Relaxed structures: MgGeN2

In MgGeN2, a fraction x of the Ge atoms was replaced by Si. Every composition used one cell of 16 atoms with 4 of these sites, and the atoms and the lattice relaxed.

Mg4SiGe3N8 (P1), relaxed in LDA (VASP):
16
Lattice="5.4047 0.0036 0.0001 0.0043 6.5313 -0.004 0.0001 -0.0032 5.0895" pbc="T T T"
Si 0.398 0.818 0.034
Ge 3.107 2.422 0.038
N 0.322 0.687 1.775
N 3.039 2.557 1.884
N 0.532 4.195 2.076
N 3.239 5.611 2.068
Mg 2.219 0.809 2.543
Mg 4.97 2.434 2.542
Ge 2.313 4.089 2.584
Ge 5.017 5.733 2.576
N 2.406 3.968 4.429
N 5.123 5.905 4.425
N 2.077 0.949 4.62
N 4.9 2.248 4.628
Mg 0.45 4.066 5.079
Mg 3.16 5.757 5.082

Mg4Si3GeN8 (P1), relaxed in LDA (VASP):
16
Lattice="5.2976 0.0026 -0.0018 0.0032 6.4588 -0.0051 -0.0017 -0.004 5.0017" pbc="T T T"
Si 0.373 0.792 0.036
Ge 3.028 2.415 0.041
N 0.248 0.611 1.768
N 2.911 2.591 1.879
N 0.58 4.244 2.078
N 3.231 5.447 2.067
Mg 2.185 0.759 2.486
Mg 4.881 2.44 2.483
Si 2.267 4.057 2.543
Si 4.915 5.649 2.528
N 2.348 3.922 4.274
N 5.01 5.846 4.261
N 2.048 0.914 4.567
N 4.814 2.248 4.574
Mg 0.446 4.057 4.986
Mg 3.106 5.662 4.991
